Relaxed structures: Y3Ru2Ni

In Y3Ru2Ni, every Ni atom was replaced by Cu, Pt or Au. Each began in the structure of Y3Ru2Ni, and the atoms and the lattice relaxed within its symmetry.

Y3Ru2Cu (P4/mmm), relaxed in PBEsol:
{"group": "P4/mmm", "cell": {"a": 3.359, "c": 10.308}, "sites": [["Cu", "1d", 0.5, 0.5, 0.5], ["Ru", "2h", 0.5, 0.5, 0.169], ["Y", "1a", 0, 0, 0], ["Y", "2g", 0, 0, 0.3241]]}

Y3Ru2Cu (P4/mmm), relaxed in r2SCAN+rVV10:
{"group": "P4/mmm", "cell": {"a": 3.394, "c": 10.301}, "sites": [["Cu", "1d", 0.5, 0.5, 0.5], ["Ru", "2h", 0.5, 0.5, 0.1694], ["Y", "1a", 0, 0, 0], ["Y", "2g", 0, 0, 0.3247]]}

Y3Ru2Pt (P4/mmm), relaxed in PBEsol:
{"group": "P4/mmm", "cell": {"a": 3.41, "c": 10.001}, "sites": [["Pt", "1d", 0.5, 0.5, 0.5], ["Ru", "2h", 0.5, 0.5, 0.1688], ["Y", "1a", 0, 0, 0], ["Y", "2g", 0, 0, 0.3283]]}

Y3Ru2Pt (P4/mmm), relaxed in r2SCAN+rVV10:
{"group": "P4/mmm", "cell": {"a": 3.433, "c": 10.058}, "sites": [["Pt", "1d", 0.5, 0.5, 0.5], ["Ru", "2h", 0.5, 0.5, 0.1692], ["Y", "1a", 0, 0, 0], ["Y", "2g", 0, 0, 0.3286]]}

Y3Ru2Au (P4/mmm), relaxed in r2SCAN+rVV10:
{"group": "P4/mmm", "cell": {"a": 3.421, "c": 10.472}, "sites": [["Au", "1d", 0.5, 0.5, 0.5], ["Ru", "2h", 0.5, 0.5, 0.1653], ["Y", "1a", 0, 0, 0], ["Y", "2g", 0, 0, 0.3176]]}

Y3Ru2Pt (P4/mmm), held on the lattice of Y3Ru2Ni, relaxed in r2SCAN:
{"group": "P4/mmm", "cell": {"a": 3.408, "c": 10.026}, "sites": [["Pt", "1d", 0.5, 0.5, 0.5], ["Ru", "2h", 0.5, 0.5, 0.1688], ["Y", "1a", 0, 0, 0], ["Y", "2g", 0, 0, 0.3284]]}

Y3Ru2Pt (P4/mmm), held on the lattice of Y3Ru2Ni, relaxed in PBEsol:
{"group": "P4/mmm", "cell": {"a": 3.371, "c": 9.918}, "sites": [["Pt", "1d", 0.5, 0.5, 0.5], ["Ru", "2h", 0.5, 0.5, 0.1684], ["Y", "1a", 0, 0, 0], ["Y", "2g", 0, 0, 0.3282]]}

Y3Ru2Pt (P4/mmm), held on the lattice of Y3Ru2Ni, relaxed in r2SCAN+rVV10:
{"group": "P4/mmm", "cell": {"a": 3.394, "c": 9.981}, "sites": [["Pt", "1d", 0.5, 0.5, 0.5], ["Ru", "2h", 0.5, 0.5, 0.1687], ["Y", "1a", 0, 0, 0], ["Y", "2g", 0, 0, 0.3285]]}
